Relaxed structures: PtGa2

In PtGa2, every Pt atom was replaced by Al or Au. Each began in the structure of PtGa2, and the atoms and the lattice relaxed within its symmetry.

PtGa2 (Fm-3m), relaxed in WC (SIESTA):
{"group": "Fm-3m", "cell": {"a": 5.962}, "sites": [["Ga", "8c", 0.25, 0.25, 0.25], ["Pt", "4a", 0, 0, 0]]}

AlGa2 (Fm-3m), unstable to distortion according to a learned potential, relaxed in PBEsol (our DFT code):
{"group": "Fm-3m", "cell": {"a": 6.141}, "sites": [["Al", "4a", 0, 0, 0], ["Ga", "8c", 0.25, 0.25, 0.25]]}

AlGa2 (Fm-3m), unstable to distortion according to a learned potential, relaxed in RPBE (VASP):
{"group": "Fm-3m", "cell": {"a": 6.303}, "sites": [["Al", "4a", 0, 0, 0], ["Ga", "8c", 0.25, 0.25, 0.25]]}

AlGa2 (Fm-3m), unstable to distortion according to a learned potential, relaxed in r2SCAN (our DFT code):
{"group": "Fm-3m", "cell": {"a": 6.144}, "sites": [["Al", "4a", 0, 0, 0], ["Ga", "8c", 0.25, 0.25, 0.25]]}

AlGa2 (Fm-3m), unstable to distortion according to a learned potential, relaxed in WC (SIESTA):
{"group": "Fm-3m", "cell": {"a": 6.174}, "sites": [["Al", "4a", 0, 0, 0], ["Ga", "8c", 0.25, 0.25, 0.25]]}

AuGa2 (Fm-3m), relaxed in WC (SIESTA):
{"group": "Fm-3m", "cell": {"a": 6.142}, "sites": [["Au", "4a", 0, 0, 0], ["Ga", "8c", 0.25, 0.25, 0.25]]}

AuGa2 (Fm-3m), held on the lattice of PtGa2, relaxed in PBEsol (our DFT code):
{"group": "Fm-3m", "cell": {"a": 5.922}, "sites": [["Au", "4a", 0, 0, 0], ["Ga", "8c", 0.25, 0.25, 0.25]]}

AuGa2 (Fm-3m), held on the lattice of PtGa2, relaxed in RPBE (VASP):
{"group": "Fm-3m", "cell": {"a": 6.061}, "sites": [["Au", "4a", 0, 0, 0], ["Ga", "8c", 0.25, 0.25, 0.25]]}

AuGa2 (Fm-3m), held on the lattice of PtGa2, relaxed in r2SCAN (our DFT code):
{"group": "Fm-3m", "cell": {"a": 5.936}, "sites": [["Au", "4a", 0, 0, 0], ["Ga", "8c", 0.25, 0.25, 0.25]]}

AuGa2 (Fm-3m), held on the lattice of PtGa2, relaxed in WC (SIESTA):
{"group": "Fm-3m", "cell": {"a": 5.962}, "sites": [["Au", "4a", 0, 0, 0], ["Ga", "8c", 0.25, 0.25, 0.25]]}
